Orthorhombic EuYIr2As4 from first principles

The starting structure is that of YIrGe2 (Immm), with the Y on one of its sites replaced by Eu, and Ge replaced by As.

VASP relaxed the atoms and the lattice in PBE+U, with PBE PAW potentials (As, Y_sv, Eu, Ir), a 520 eV cutoff, Gaussian smearing of 0.1 eV, U = 6 eV on Eu f and 6×6×6 k-points along the computed cell's own vectors. The spins are collinear and spin–orbit coupling is left out, so no moment has an orbital part. An atom's moment is the part within a sphere round it, so the atoms' moments needn't add up to the cell's. In a test, a search of spin orders like the one below ended with antiparallel spins for three in four known antiferromagnets, and with parallel ones for seven in eight ferromagnets.

Computing times, on virtual CPUs of a shared server
Method | k-points | Work | Runs | Total CPU time
PBE+U (VASP) | 6×6×6 | 1 cell of 16 atoms, relaxed | 9 | 45 h
A total includes any relaxation, mostly from another method's geometry, and further runs for band edges, spin states, other properties or references, whose cells and meshes can differ.

A machine-learned potential finds that the relaxed structure, once disturbed, distorts and gains about 10 meV per atom or more. The PBE+U formation energy is against the pure elements, each relaxed by the same method, and has no fitted corrections. In a test on known compounds, such values lay typically 0.05 eV per atom from measured enthalpies, and over 0.18 in one case of ten. It doesn't show whether the crystal is stable against other compounds.

The crystal is orthorhombic (Immm). Its 16-atom cell in POSCAR format:
EuYIr2As4
1.0
-4.4132 0 0
0 8.8303 0
2.2066 -4.4151 -8.2092
As Y Eu Ir
8 2 2 4
Direct
0.425 0.425 0.85
0.2021 0.3611 0.4043
0.2021 0.0432 0.4043
0.7979 0.6389 0.5957
0.5753 0.0753 0.1506
0.575 0.575 0.15
0.4247 0.9247 0.8494
0.7979 0.9568 0.5957
0 0.227 0
0 0.773 0
0.2002 0.7002 0.4004
0.7998 0.2998 0.5996
0.3529 0.6078 0.7059
0.6471 0.3922 0.2941
0.6471 0.9019 0.2941
0.3529 0.0981 0.7059

Spin moments in μB, in the same order of atoms:
PBE+U: 0.01 0.00 0.00 0.00 0.00 −0.01 0.00 0.00 0.00 0.00 6.68 −6.68 0.01 −0.01 −0.01 0.01

Net spin moment of the 16-atom cell: PBE+U gives 0.00 μB
Formation energy: PBE+U gives −0.708 eV/atom
Volume: PBE+U gives 19.99 Å³ per atom

In PBE+U the state given has antiparallel spins that cancel, and no gap or one of under 0.1 eV. Its spins started with sizes of 7 μB on Eu. The crystal was first relaxed from a start with parallel spins, and one other pattern of signs was then tried at that geometry. That lay 3 meV per atom of Eu below the first state, so it was relaxed in its turn and is the one given. The first had parallel spins, with a net moment of 13.95 μB for this cell. So small a difference leaves the true order open. The relaxation kept the symmetry of the atoms and their starting spins. Any distortions of under 0.02 Å were then averaged out.